Monoclinic Sn4PbSiN2 from first principles

Sn4PbSiN2 was derived from Ti2GeN (R-3m) by replacing Ge by Pb, then replacing 50% of the Pb by Si in an ordered pattern, then replacing Ti by Sn.

How was it computed?
Our DFT code relaxed the cell in PBEsol, with our DFT code's soft PAW datasets, plane waves to 420 eV, Gaussian smearing of 0.1 eV. A copy was also relaxed with the hybrid HSE06 (our DFT code) and r2SCAN (our DFT code).

Computing times, on virtual CPUs of a shared AMD EPYC server
Method | k-points | One run
PBEsol (our DFT code) | 7×11×5 | 69 s on 1 CPU
r2SCAN (our DFT code) | 7×11×5 | 83 s on 1 CPU
TM (VASP) | 7×11×5 | not given
HISS (our DFT code) | 6×9×4 | 62 s on 4 CPUs
HSE06 (our DFT code) | 6×9×4 | 66 s on 4 CPUs
One run is the wall time to compute the 8-atom cell from scratch, at fixed geometry with those k-points, plus any analysis of its bands, orbitals and charges, which differs between methods.

The cell's proportions changed by 26% as it relaxed. A machine-learned potential finds that this structure, once disturbed, distorts and gains at least 185 meV per atom. PBEsol: This metal's shear constants change too much with the k-mesh or smearing to give. HSE06 tends to make a metal's bands too wide and its moments too large, so a GGA is often nearer to measurement. The density of states is a broadened average over interpolated bands, and can be 20% or more from the value at the Fermi level itself.

What does the calculation predict?
Property | PBEsol | HSE06 | r2SCAN
Formation energy (eV/atom) | 0.361 | 0.608 | 0.542
Volume per atom (Å³) | 19.46 | 19.76 | 19.96
Bulk modulus (GPa) | 70 | 66 | 66
Density of states at E_F (states/eV per atom) | 0.40 | 0.36 | 0.39

It has no band gap in PBEsol. It has none in HISS or HSE06 either. The machine-learned potential PET-OMAD-S has no result, as it relaxes the crystal to another structure.

What is known of its stability?
At 0 K, PBEsol finds it unstable, with imaginary vibration at the zone centre (down to 210i cm⁻¹). In PBEsol it is unstable against its elements.

Where are the atoms?
The crystal is monoclinic (P2/m). Its primitive cell in extended XYZ format, in Å:
8
Lattice="0 5.5782 -0.6337 -3.3085 0 0 0 -2.6911 8.74" pbc="T T T"
N -1.654 -1.346 4.37
N 0 1.444 4.053
Sn -1.654 2.565 5.575
Sn 0 -0.204 5.597
Sn 0 3.091 2.51
Sn -1.654 0.322 2.532
Si 0 0 0
Pb -1.654 2.789 -0.317